Relaxed structures: HfZr2Se6

Sheets with different numbers of (0001) layers were taken from layered HfZr2Se6, stacked as in the bulk. Each sheet stands free in vacuum, and its atoms and in-plane lattice relaxed.

HfZr2Se6 (R-3), relaxed in r2SCAN+D3(BJ):
{"group": "R-3", "cell": {"a": 6.536, "c": 18.549}, "sites": [["Hf", "3b", 0, 0, 0.5], ["Se", "18f", 0, 0.3307, 0.5843], ["Zr", "6c", 0, 0, 0.1667]]}

A sheet of HfZr2Se6 (R-3), 1 layer, relaxed in r2SCAN+D3(BJ):
9
Lattice="6.5518 0 0 -3.2759 5.6741 0 0 0 16.1889" pbc="T T F"
Se -1.083 1.907 6.532
Se 2.166 3.783 6.532
Se -1.083 5.659 6.532
Zr 0 0 8.094
Zr 3.276 1.891 8.094
Hf 0 3.783 8.094
Se 1.083 1.907 9.657
Se -2.166 3.783 9.657
Se 1.083 5.659 9.657

A sheet of HfZr2Se6 (R-3), 2 layers, relaxed in r2SCAN+D3(BJ):
18
Lattice="6.5437 0 0 -3.2719 5.667 0 0 0 22.2431" pbc="T T F"
Se -1.082 1.904 6.455
Se 2.164 3.778 6.455
Se -1.082 5.652 6.455
Zr 0 0 8.021
Zr 3.272 1.889 8.021
Hf 0 3.778 8.017
Se 1.082 1.905 9.582
Se -2.163 3.778 9.582
Se 1.082 5.652 9.582
Se 2.163 0 12.661
Se -1.082 1.874 12.661
Se 2.19 3.793 12.661
Hf 0 0 14.226
Zr 3.272 1.889 14.223
Zr 0 3.778 14.222
Se 4.38 0 15.788
Se 1.082 1.874 15.788
Se -2.19 3.793 15.788

A sheet of HfZr2Se6 (R-3), 3 layers, relaxed in r2SCAN+D3(BJ):
27
Lattice="6.5427 0 0 -3.2714 5.6662 0 0 0 28.2972" pbc="T T F"
Se -1.082 1.903 6.412
Se 2.164 3.778 6.412
Se -1.082 5.652 6.412
Zr 0 0 7.977
Zr 3.271 1.889 7.977
Hf 0 3.777 7.973
Se 1.082 1.904 9.538
Se -2.163 3.777 9.538
Se 1.081 5.651 9.538
Se 2.164 0 12.587
Se -1.082 1.874 12.587
Se 2.19 3.792 12.587
Hf 0 0 14.149
Zr 3.271 1.889 14.149
Zr 0 3.777 14.149
Se 4.379 0 15.71
Se 1.082 1.874 15.71
Se -2.189 3.792 15.71
Se 2.19 0.015 18.759
Se 5.435 1.889 18.759
Se 2.19 3.762 18.759
Zr 0 0 20.32
Hf 3.271 1.889 20.324
Zr 0 3.777 20.32
Se 4.354 0.014 21.886
Se 1.107 1.889 21.886
Se 4.353 3.763 21.886

A sheet of HfZr2Se6 (R-3), 3 layers, relaxed in PBE+D3(BJ):
27
Lattice="6.4707 0 0 -3.2353 5.6038 0 0 0 28.2972" pbc="T T F"
Se -1.072 1.879 6.491
Se 2.144 3.736 6.491
Se -1.072 5.593 6.491
Zr 0 0 8.09
Zr 3.235 1.868 8.09
Hf 0 3.736 8.083
Se 1.071 1.881 9.68
Se -2.142 3.736 9.68
Se 1.071 5.591 9.68
Se 2.143 0 12.557
Se -1.072 1.856 12.557
Se 2.164 3.748 12.557
Hf 0 0 14.149
Zr 3.235 1.868 14.148
Zr 0 3.736 14.149
Se 4.328 0 15.741
Se 1.072 1.856 15.741
Se -2.164 3.748 15.741
Se 2.164 0.013 18.617
Se 5.377 1.868 18.617
Se 2.164 3.723 18.617
Zr 0 0 20.207
Hf 3.235 1.868 20.214
Zr 0 3.736 20.207
Se 4.307 0.011 21.806
Se 1.091 1.868 21.806
Se 4.307 3.725 21.806

A sheet of HfZr2Se6 (R-3), 4 layers, relaxed in r2SCAN+D3(BJ):
36
Lattice="6.5393 0 0 -3.2696 5.6632 0 0 0 34.3514" pbc="T T F"
Se -1.081 1.902 6.322
Se 2.163 3.776 6.322
Se -1.081 5.648 6.322
Zr 0 0 7.889
Zr 3.27 1.888 7.889
Hf 0 3.775 7.885
Se 1.081 1.903 9.451
Se -2.162 3.775 9.451
Se 1.081 5.648 9.451
Se 2.162 0 12.52
Se -1.081 1.873 12.52
Se 2.189 3.79 12.52
Hf 0 0 14.083
Zr 3.27 1.888 14.084
Zr 0 3.775 14.083
Se 4.377 0 15.647
Se 1.081 1.873 15.647
Se -2.188 3.791 15.647
Se 2.189 0.015 18.705
Se 5.432 1.888 18.705
Se 2.188 3.76 18.705
Zr 0 0 20.268
Hf 3.27 1.888 20.268
Zr 0 3.775 20.268
Se 4.351 0.015 21.831
Se 1.107 1.888 21.831
Se 4.351 3.76 21.831
Se -1.081 1.903 24.9
Se 2.162 3.776 24.9
Se -1.081 5.648 24.9
Zr 0 0 26.463
Zr 3.27 1.888 26.462
Hf 0 3.775 26.467
Se 1.081 1.903 28.03
Se -2.163 3.775 28.03
Se 1.081 5.648 28.03

A sheet of HfZr2Se6 (R-3), 4 layers, relaxed in PBE+D3(BJ):
36
Lattice="6.4683 0 0 -3.2342 5.6018 0 0 0 34.3514" pbc="T T F"
Se -1.072 1.878 6.496
Se 2.143 3.734 6.496
Se -1.072 5.591 6.496
Zr 0 0 8.095
Zr 3.234 1.867 8.095
Hf 0 3.735 8.088
Se 1.071 1.88 9.686
Se -2.141 3.734 9.686
Se 1.071 5.589 9.686
Se 2.142 0 12.559
Se -1.071 1.855 12.559
Se 2.163 3.746 12.559
Hf 0 0 14.151
Zr 3.234 1.867 14.151
Zr 0 3.735 14.152
Se 4.326 0 15.744
Se 1.071 1.855 15.744
Se -2.163 3.747 15.744
Se 2.163 0.012 18.607
Se 5.376 1.867 18.607
Se 2.163 3.722 18.607
Zr 0 0 20.2
Hf 3.234 1.867 20.2
Zr 0 3.735 20.199
Se 4.305 0.012 21.792
Se 1.092 1.867 21.792
Se 4.305 3.723 21.792
Se -1.071 1.88 24.666
Se 2.141 3.735 24.666
Se -1.071 5.589 24.666
Zr 0 0 26.256
Zr 3.234 1.867 26.256
Hf 0 3.735 26.263
Se 1.072 1.878 27.855
Se -2.143 3.735 27.855
Se 1.072 5.591 27.855
